Relaxed structures: La3FeAl2O9

Biaxial strain was applied to La3FeAl2O9 in the (110) plane. Positive strain is tensile. The atoms and the rest of the lattice relaxed, so that the only stress is the imposed one.

La3FeAl2O9 (P4/mmm), -2% biaxial strain in the (110) plane, spin-polarized, relaxed in PBEsol (VASP):
{"group": "Cmmm", "cell": {"a": 5.229, "b": 5.405, "c": 11.159}, "sites": [["Al", "4k", 0, 0, 0.335], ["Fe", "2a", 0, 0, 0], ["La", "2c", 0, 0.5, 0.5], ["La", "4l", 0, 0.5, 0.1662], ["O", "2d", 0, 0, 0.5], ["O", "4e", 0.25, 0.25, 0], ["O", "4k", 0, 0, 0.1694], ["O", "8m", 0.25, 0.25, 0.3342]]}

La3FeAl2O9 (P4/mmm), -1% biaxial strain in the (110) plane, spin-polarized, relaxed in PBEsol (VASP):
{"group": "Cmmm", "cell": {"a": 5.282, "b": 5.37, "c": 11.273}, "sites": [["Al", "4k", 0, 0, 0.3351], ["Fe", "2a", 0, 0, 0], ["La", "2c", 0, 0.5, 0.5], ["La", "4l", 0, 0.5, 0.1664], ["O", "2d", 0, 0, 0.5], ["O", "4e", 0.25, 0.25, 0], ["O", "4k", 0, 0, 0.1696], ["O", "8m", 0.25, 0.25, 0.3343]]}

La3FeAl2O9 (P4/mmm), +1% biaxial strain in the (110) plane, spin-polarized, relaxed in PBEsol (VASP):
{"group": "Cmmm", "cell": {"a": 5.302, "b": 5.389, "c": 11.501}, "sites": [["Al", "4k", 0, 0, 0.3352], ["Fe", "2a", 0, 0, 0], ["La", "2c", 0, 0.5, 0.5], ["La", "4l", 0, 0.5, 0.1665], ["O", "2d", 0, 0, 0.5], ["O", "4e", 0.25, 0.25, 0], ["O", "4k", 0, 0, 0.1696], ["O", "8m", 0.25, 0.25, 0.3344]]}

La3FeAl2O9 (P4/mmm), +2% biaxial strain in the (110) plane, spin-polarized, relaxed in PBEsol (VASP):
{"group": "Cmmm", "cell": {"a": 5.271, "b": 5.442, "c": 11.615}, "sites": [["Al", "4k", 0, 0, 0.3352], ["Fe", "2a", 0, 0, 0], ["La", "2c", 0, 0.5, 0.5], ["La", "4l", 0, 0.5, 0.1664], ["O", "2d", 0, 0, 0.5], ["O", "4e", 0.25, 0.25, 0], ["O", "4k", 0, 0, 0.1695], ["O", "8m", 0.25, 0.25, 0.3345]]}

La3FeAl2O9 (P4/mmm), +2% biaxial strain in the (110) plane, other dimensions held, spin-polarized, relaxed in PBEsol (VASP):
{"group": "Cmmm", "cell": {"a": 5.335, "b": 5.442, "c": 11.615}, "sites": [["Al", "4k", 0, 0, 0.3353], ["Fe", "2a", 0, 0, 0], ["La", "2c", 0, 0.5, 0.5], ["La", "4l", 0, 0.5, 0.1664], ["O", "2d", 0, 0, 0.5], ["O", "4e", 0.25, 0.25, 0], ["O", "4k", 0, 0, 0.1695], ["O", "8m", 0.25, 0.25, 0.3345]]}
